Relaxed structures: ScCuO2

Superlattices of ScCuO2 and TlCuO2 were built with (0001) interfaces. Each has n planes of Sc and then n of Tl, and n was varied. Each stands free: its atoms and lattice relaxed, so the two kinds of layer share one in-plane lattice. The two pure crystals are given unstrained, in the same structure.

ScCuO2 (P63/mmc), relaxed in r2SCAN (VASP):
{"group": "P6_3/mmc", "cell": {"a": 3.225, "c": 11.393}, "sites": [["Cu", "2c", "1/3", "2/3", 0.25], ["O", "4f", "1/3", "2/3", 0.0895], ["Sc", "2a", 0, 0, 0]]}

ScTlCu2O4 (P-3m1), 1 + 1 superlattice, relaxed in PBEsol (VASP):
{"group": "P-3m1", "cell": {"a": 3.318, "c": 11.585}, "sites": [["Cu", "2d", "1/3", "2/3", 0.2605], ["O", "2d", "1/3", "2/3", 0.1045], ["O", "2d", "1/3", "2/3", 0.4167], ["Sc", "1b", 0, 0, 0.5], ["Tl", "1a", 0, 0, 0]]}

ScTlCu2O4 (P-6m2), 2 + 2 superlattice, relaxed in PBEsol (VASP):
{"group": "P-6m2", "cell": {"a": 3.317, "c": 23.181}, "sites": [["Cu", "1c", "1/3", "2/3", 0], ["Cu", "1d", "1/3", "2/3", 0.5], ["Cu", "2i", "2/3", "1/3", 0.2605], ["O", "2h", "1/3", "2/3", 0.078], ["O", "2h", "1/3", "2/3", 0.4219], ["O", "2i", "2/3", "1/3", 0.1826], ["O", "2i", "2/3", "1/3", 0.3386], ["Sc", "2g", 0, 0, 0.3802], ["Tl", "2g", 0, 0, 0.1303]]}
